Relaxed structures: Mg4IrCu3

One point defect at a time was put into Mg4IrCu3: Cu vacancy (site 1 of 3); Mg-on-Cu antisite (site 3 of 3); Cu-on-Ir antisite. The perfect cell has 32 atoms. Its lattice was held, and the atoms relaxed.

A neutral Cu vacancy (site 1 of 3) in Mg4IrCu3 (P4/mmm), 32-atom cell, relaxed in r2SCAN (VASP):
{"group": "I4/mmm", "cell": {"a": 8.821, "c": 12.332}, "sites": [["Cu", "2b", 0, 0, 0.5], ["Cu", "4c", 0, 0.5, 0], ["Cu", "8f", 0.25, 0.25, 0.25], ["Cu", "8h", 0.2433, 0.2433, 0.5], ["Ir", "4d", 0, 0.5, 0.25], ["Ir", "4e", 0, 0, 0.2561], ["Mg", "16n", 0, 0.245, 0.1257], ["Mg", "16n", 0, 0.2527, 0.3726]]}

A neutral Cu vacancy (site 1 of 3) in Mg4IrCu3 (P4/mmm), 32-atom cell, relaxed in PBEsol (VASP):
{"group": "I4/mmm", "cell": {"a": 8.835, "c": 12.252}, "sites": [["Cu", "2b", 0, 0, 0.5], ["Cu", "4c", 0, 0.5, 0], ["Cu", "8f", 0.25, 0.25, 0.25], ["Cu", "8h", 0.2439, 0.2439, 0.5], ["Ir", "4d", 0, 0.5, 0.25], ["Ir", "4e", 0, 0, 0.2571], ["Mg", "16n", 0, 0.2444, 0.1255], ["Mg", "16n", 0, 0.2529, 0.3729]]}

A neutral Mg-on-Cu antisite (site 3 of 3) in Mg4IrCu3 (P4/mmm), 32-atom cell, relaxed in r2SCAN (VASP):
{"group": "I4/mmm", "cell": {"a": 8.821, "c": 12.332}, "sites": [["Cu", "2b", 0, 0, 0.5], ["Cu", "4c", 0, 0.5, 0], ["Cu", "4d", 0, 0.5, 0.25], ["Cu", "4e", 0, 0, 0.2464], ["Cu", "8h", 0.2459, 0.2459, 0], ["Ir", "8f", 0.25, 0.25, 0.25], ["Mg", "2a", 0, 0, 0], ["Mg", "16n", 0, 0.2477, 0.3743], ["Mg", "16n", 0, 0.2605, 0.1313]]}

A neutral Mg-on-Cu antisite (site 3 of 3) in Mg4IrCu3 (P4/mmm), 32-atom cell, relaxed in PBEsol (VASP):
{"group": "I4/mmm", "cell": {"a": 8.835, "c": 12.252}, "sites": [["Cu", "2b", 0, 0, 0.5], ["Cu", "4c", 0, 0.5, 0], ["Cu", "4d", 0, 0.5, 0.25], ["Cu", "4e", 0, 0, 0.2465], ["Cu", "8h", 0.2461, 0.2461, 0], ["Ir", "8f", 0.25, 0.25, 0.25], ["Mg", "2a", 0, 0, 0], ["Mg", "16n", 0, 0.2477, 0.3744], ["Mg", "16n", 0, 0.2606, 0.131]]}

A neutral Cu-on-Ir antisite in Mg4IrCu3 (P4/mmm), 32-atom cell, relaxed in r2SCAN (VASP):
{"group": "I4/mmm", "cell": {"a": 8.821, "c": 12.332}, "sites": [["Cu", "2a", 0, 0, 0], ["Cu", "4d", 0, 0.5, 0.25], ["Cu", "4e", 0, 0, 0.2553], ["Cu", "8f", 0.25, 0.25, 0.25], ["Cu", "8h", 0.2477, 0.2477, 0.5], ["Ir", "2b", 0, 0, 0.5], ["Ir", "4c", 0, 0.5, 0], ["Mg", "16n", 0, 0.2502, 0.1242], ["Mg", "16n", 0, 0.2506, 0.3769]]}

A neutral Cu-on-Ir antisite in Mg4IrCu3 (P4/mmm), 32-atom cell, relaxed in PBEsol (VASP):
{"group": "I4/mmm", "cell": {"a": 8.835, "c": 12.252}, "sites": [["Cu", "2a", 0, 0, 0], ["Cu", "4d", 0, 0.5, 0.25], ["Cu", "4e", 0, 0, 0.2561], ["Cu", "8f", 0.25, 0.25, 0.25], ["Cu", "8h", 0.2471, 0.2471, 0.5], ["Ir", "2b", 0, 0, 0.5], ["Ir", "4c", 0, 0.5, 0], ["Mg", "16n", 0, 0.2498, 0.1242], ["Mg", "16n", 0, 0.2508, 0.3766]]}
